IrGa2 (C2/m)

IrGa2 was built from IrGe2 (C2/m) by replacing Ge by Ga.

How was it computed?
VASP relaxed the cell in r2SCAN, with PBE PAW potentials (Ga_d, Ir), a 500 eV cutoff, Gaussian smearing of 0.1 eV. A copy was also relaxed with the machine-learned potential MACE-MPA-0.

Computing times, on virtual CPUs of a shared AMD EPYC server
Method | k-points | One run
r2SCAN (VASP) | 11×11×6 | 3.2 min on 12 CPUs
TM (VASP) | 11×11×6 | 47 min on 6 CPUs
MACE-MPA-0 | n/a | under 1 s on 1 CPU
One run is the wall time to compute the 6-atom cell from scratch, at fixed geometry with those k-points, plus any analysis of its bands, orbitals and charges, which differs between methods.

The cell's proportions changed by 33% as it relaxed. The density of states is a broadened average over interpolated bands, and can be 20% or more from the value at the Fermi level itself.

Where are the atoms?
{"space_group": "C2/m (No. 12)", "abc_angstrom": [9.122, 3.044, 7.324], "angles": [90, 114.28, 90], "sites": [["Ga", "4i", 0.1488, 0, 0.554], ["Ga", "4i", 0.3949, 0, 0.117], ["Ir", "4i", 0.1434, 0, 0.1929]]}

What does the calculation predict?
Property | r2SCAN | MACE-MPA-0
Formation energy (eV/atom) | −0.451 | −0.410
Volume per atom (Å³) | 15.45 | 15.74
Bulk modulus (GPa) | n/a | 123
Density of states at E_F (states/eV per atom) | 0.23 | n/a

It has no band gap in r2SCAN, and the states at the Fermi level are mainly Ir d and Ga p.

What is known of its stability?
At 0 K, MACE-MPA-0 finds no imaginary vibration in a supercell of 48 atoms.